Relaxed structures: TiSiGe

Films of TiSiGe with (001) faces were cut to different thicknesses. Each has the bulk's composition, and bare surfaces. Indices refer to the conventional cell of the ordered crystal (P2/c). The in-plane lattice was held at the bulk's, and all atoms relaxed.

TiSiGe (P2/c), relaxed in PBEsol (VASP):
{"group": "P2/c", "cell": {"a": 4.842, "b": 8.621, "c": 4.838, "beta": 119.5}, "sites": [["Ge", "4g", 0.1702, 0.3712, 0.0899], ["Si", "4g", 0.3393, 0.1212, 0.4233], ["Ti", "2e", 0, 0.1218, 0.75], ["Ti", "2f", 0.5, 0.3719, 0.75]]}

The (001) surface of TiSiGe (P2/c), 4.2 Å film, relaxed in PBEsol (VASP):
12
Lattice="4.8419 0 0 0 8.6207 0 0 0 16.5645" pbc="T T F"
Ge 4.74 2.778 6.687
Si 2.344 3.784 6.812
Ti 3.7 0.36 7.232
Ti 1.28 6.069 7.205
Si 3.661 6.41 7.935
Ge 1.235 8.617 7.871
Si 4.755 4.365 8.63
Ge 2.339 2.159 8.694
Ti 4.716 1.795 9.332
Ti 2.293 4.707 9.36
Si 1.23 6.992 9.752
Ge 3.676 7.997 9.877

The (001) surface of TiSiGe (P2/c), 6.3 Å film, relaxed in PBEsol (VASP):
18
Lattice="4.8419 0 0 0 8.6207 0 0 0 18.6697" pbc="T T F"
Ge 4.793 2.181 6.283
Si 2.181 4.528 6.582
Ge 1.132 0.322 7.62
Ge 2.636 2.314 7.742
Si 3.623 6.067 7.845
Si 0.145 4.161 7.98
Ti 1.237 6.506 8.189
Ti 3.591 8.49 8.279
Ti 4.803 2.13 9.335
Ti 2.382 4.243 9.335
Ti 1.174 8.49 10.391
Ti 3.527 6.506 10.481
Si 4.62 4.161 10.69
Si 1.142 6.067 10.825
Ge 2.128 2.314 10.928
Ge 3.633 0.322 11.05
Si 2.583 4.528 12.088
Ge 4.813 2.181 12.387

The (001) surface of TiSiGe (P2/c), 8.4 Å film, relaxed in PBEsol (VASP):
24
Lattice="4.8419 0 0 0 8.6207 0 0 0 20.775" pbc="T T F"
Ge 0.219 1.994 6.646
Si 2.788 4.665 6.81
Ti 1.156 6.443 7.319
Ti 3.587 8.609 7.281
Ge 2.575 2.323 7.803
Si 0.114 4.234 7.959
Ge 1.17 0.059 8.445
Si 3.613 6.412 8.508
Ti 4.835 2.179 9.454
Ti 2.422 4.333 9.461
Si 1.09 6.437 9.967
Ge 3.556 8.611 9.965
Ge 2.4 2.165 10.81
Si 0.024 4.339 10.808
Ti 3.534 6.443 11.314
Ti 1.122 8.597 11.321
Ge 4.786 2.096 12.33
Si 2.343 4.363 12.267
Si 1 6.542 12.816
Ge 3.381 8.453 12.972
Ti 2.369 2.167 13.494
Ti 4.8 4.332 13.456
Si 3.168 6.111 13.965
Ge 0.896 0.161 14.129
